Relaxed structures: Ru7Rh5

The amount of Au in Ru7Rh5 was varied, by putting it in place of one Rh atom (next to 9 Rh and 3 Ru) in cells of 36 and 12 atoms. In each cell the atoms and the lattice relaxed.

Au substituting for Rh (next to 9 Rh and 3 Ru) in Ru7Rh5 (P-6m2), 6.67% Au, relaxed in PBEsol (VASP):
{"group": "P31m", "cell": {"a": 4.669, "c": 25.727}, "sites": [["Au", "1a", 0, 0, 0.5846], ["Rh", "1a", 0, 0, 0.0832], ["Rh", "1a", 0, 0, 0.4137], ["Rh", "1a", 0, 0, 0.9176], ["Rh", "2b", "1/3", "2/3", 0.0831], ["Rh", "2b", "1/3", "2/3", 0.4132], ["Rh", "2b", "1/3", "2/3", 0.5852], ["Rh", "2b", "1/3", "2/3", 0.9177], ["Rh", "3c", 0, 0.6622, 0.4977], ["Ru", "1a", 0, 0, 0.2489], ["Ru", "1a", 0, 0, 0.7513], ["Ru", "2b", "1/3", "2/3", 0.2489], ["Ru", "2b", "1/3", "2/3", 0.752], ["Ru", "3c", 0, 0.6616, 0.6711], ["Ru", "3c", 0, 0.6664, 0.3303], ["Ru", "3c", 0, 0.6665, 0.8333], ["Ru", "3c", 0, 0.6667, 0.1673], ["Ru", "3c", 0, 0.6667, 0.0004]]}

Au substituting for Rh (next to 9 Rh and 3 Ru) in Ru7Rh5 (P-6m2), 20% Au, relaxed in PBEsol (VASP):
12
Lattice="2.7014 0 0 -1.3507 2.3395 0 0 0 26.0041" pbc="T T T"
Rh 1.351 0.78 2.092
Ru 0 1.56 4.268
Ru 1.351 0.78 6.362
Ru 0 1.56 8.405
Au 1.351 0.78 10.799
Rh 0 1.56 13.198
Rh 1.351 0.78 15.354
Ru 0 1.56 17.488
Ru 1.351 0.78 19.577
Ru 0 1.56 21.677
Rh 1.351 0.78 23.84
Ru 0 1.56 25.967

Au substituting for Rh (next to 9 Rh and 3 Ru) in Ru7Rh5 (P-6m2), 20% Au, relaxed in r2SCAN (GPAW):
12
Lattice="2.7234 0 0 -1.3617 2.3585 0 0 0 26.2531" pbc="T T T"
Rh 1.362 0.786 2.105
Ru 0 1.572 4.3
Ru 1.362 0.786 6.401
Ru 0 1.572 8.446
Au 1.362 0.786 10.89
Rh 0 1.572 13.346
Rh 1.362 0.786 15.531
Ru 0 1.572 17.684
Ru 1.362 0.786 19.778
Ru 0 1.572 21.883
Rh 1.362 0.786 24.068
Ru 0 1.572 26.212
